Relaxed structures: GaB3N2As2

Hydrostatic pressure was applied to GaB3N2As2. The atoms and the lattice relaxed at each pressure.

GaB3N2As2 (Pmm2), at 2 GPa, relaxed in rev-vdW-DF2 (Quantum ESPRESSO):
{"group": "Pmm2", "cell": {"a": 3.171, "b": 6.103, "c": 5.5}, "sites": [["As", "1c", 0.5, 0, 0.776], ["As", "1d", 0.5, 0.5, 0.2589], ["B", "1a", 0, 0, 0.9636], ["B", "1b", 0, 0.5, 0.4766], ["B", "1d", 0.5, 0.5, 0.8665], ["Ga", "1c", 0.5, 0, 0.3711], ["N", "1a", 0, 0, 0.2127], ["N", "1b", 0, 0.5, 0.7413]]}

GaB3N2As2 (Pmm2), at 8 GPa, relaxed in rev-vdW-DF2 (Quantum ESPRESSO):
{"group": "Pmm2", "cell": {"a": 3.164, "b": 5.66, "c": 5.46}, "sites": [["As", "1c", 0.5, 0, 0.7807], ["As", "1d", 0.5, 0.5, 0.2556], ["B", "1a", 0, 0, 0.9676], ["B", "1b", 0, 0.5, 0.4737], ["B", "1d", 0.5, 0.5, 0.8618], ["Ga", "1c", 0.5, 0, 0.3745], ["N", "1a", 0, 0, 0.2159], ["N", "1b", 0, 0.5, 0.737]]}
